Computed properties of Cd2SnGeP4 (P1)

Cd2SnGeP4 was modelled from Cd2SnGeP4 (I-4) by rearranging the Cd and Sn atoms into a pattern of space group P1.

How was it computed?
VASP relaxed the cell in PBEsol, with PBE PAW potentials (P, Ge_d, Cd, Sn_d), a 500 eV cutoff, Gaussian smearing of 0.02 eV. That geometry also served for the hybrid HSE06 (VASP).

Computing times, on virtual CPUs of a shared Intel Xeon server
Method | k-points | One run
PBEsol (VASP) | 4×4×3 | not given
r2SCAN (GPAW) | 4×4×3 | 17 min on 8 CPUs
HSE06 (VASP) | 2×2×2 | not given
HSEsol (VASP) | 2×2×2 | not given
One run is the wall time to compute the 16-atom cell from scratch, at fixed geometry with those k-points, plus any analysis of its bands, orbitals and charges, which differs between methods.

The formation energy's elemental references include orthorhombic P.

Where are the atoms?
The crystal is triclinic (P1). Its primitive cell in POSCAR format:
Cd2SnGeP4
1.0
-2.8753 2.8735 5.7473
2.8685 -2.8666 5.7402
5.757 5.7534 -0.0001
P Ge Cd Sn
8 2 4 2
Direct
0.3889 0.8735 0.0217
0.8782 0.3828 0.5083
0.859 0.8799 0.2501
0.3513 0.3888 0.752
0.3813 0.8735 0.4871
0.8795 0.3842 0.9813
0.3864 0.3591 0.2485
0.8872 0.8484 0.7515
0.5031 0.0167 0.2505
0.9995 0.4806 0.7484
0.0054 0.0091 0.0025
0.5006 0.4856 0.5001
0.0087 0.4915 0.2419
0.5076 0.4908 0.0006
0.4933 0.0062 0.7566
0.9937 0.0057 0.4989

What does the calculation predict?
Property | Method and value
Band gap (eV) | PBEsol gives 0.00, HSE06 gives 0.26
Formation energy (eV/atom) | PBEsol gives −0.036
Volume per atom (Å³) | PBEsol gives 23.73

It has no band gap in PBEsol.

What is known of its stability?
At 0 K, the machine-learned potential PET-OMat-S+D3(BJ) finds no imaginary vibration at the zone centre. In PBEsol another ordering, of space group C2, lies 47 meV/atom lower.